Relaxed structures: HfZr3O8

Biaxial strain was applied to HfZr3O8 in the (001) plane. Positive strain is tensile. Indices refer to the conventional cell of the ordered crystal (Pmm2). On the tetragonal axes of the simpler crystal in which Zr and Hf aren't told apart, (001) is of the type {001}. The atoms and the rest of the lattice relaxed, so that the only stress is the imposed one.

HfZr3O8 (Pmm2), -1% biaxial strain in the (001) plane, relaxed in PBEsol (VASP):
{"group": "Pmm2", "cell": {"a": 3.543, "b": 7.084, "c": 5.188}, "sites": [["Hf", "1b", 0, 0.5, 0.001], ["O", "1c", 0.5, 0, 0.2044], ["O", "1c", 0.5, 0, 0.7038], ["O", "1d", 0.5, 0.5, 0.2006], ["O", "1d", 0.5, 0.5, 0.7056], ["O", "2g", 0, 0.2515, 0.7974], ["O", "2g", 0, 0.2526, 0.2953], ["Zr", "1a", 0, 0, 0.9991], ["Zr", "2h", 0.5, 0.2509, 0.5]]}

HfZr3O8 (Pmm2), -2% biaxial strain in the (001) plane, relaxed in PBEsol (VASP):
{"group": "Pmm2", "cell": {"a": 3.507, "b": 7.012, "c": 5.214}, "sites": [["Hf", "1b", 0, 0.5, 0.0008], ["O", "1c", 0.5, 0, 0.2056], ["O", "1c", 0.5, 0, 0.7049], ["O", "1d", 0.5, 0.5, 0.2014], ["O", "1d", 0.5, 0.5, 0.7065], ["O", "2g", 0, 0.2515, 0.7965], ["O", "2g", 0, 0.2524, 0.2943], ["Zr", "1a", 0, 0, 0.9993], ["Zr", "2h", 0.5, 0.2508, 0.5]]}

HfZr3O8 (Pmm2), -3% biaxial strain in the (001) plane, relaxed in PBEsol (VASP):
{"group": "Pmm2", "cell": {"a": 3.471, "b": 6.941, "c": 5.244}, "sites": [["Hf", "1b", 0, 0.5, 0.0007], ["O", "1c", 0.5, 0, 0.2065], ["O", "1c", 0.5, 0, 0.7057], ["O", "1d", 0.5, 0.5, 0.2018], ["O", "1d", 0.5, 0.5, 0.7071], ["O", "2g", 0, 0.2514, 0.7958], ["O", "2g", 0, 0.2523, 0.2936], ["Zr", "1a", 0, 0, 0.9994], ["Zr", "2h", 0.5, 0.2507, 0.5]]}

HfZr3O8 (Pmm2), -3% biaxial strain in the (001) plane, other dimensions held, relaxed in PBEsol (VASP):
{"group": "Pmm2", "cell": {"a": 3.471, "b": 6.941, "c": 5.164}, "sites": [["Hf", "1b", 0, 0.5, 0.0006], ["O", "1c", 0.5, 0, 0.2115], ["O", "1c", 0.5, 0, 0.7108], ["O", "1d", 0.5, 0.5, 0.2072], ["O", "1d", 0.5, 0.5, 0.7124], ["O", "2g", 0, 0.2514, 0.7906], ["O", "2g", 0, 0.2523, 0.2884], ["Zr", "1a", 0, 0, 0.9995], ["Zr", "2h", 0.5, 0.2507, 0.5]]}
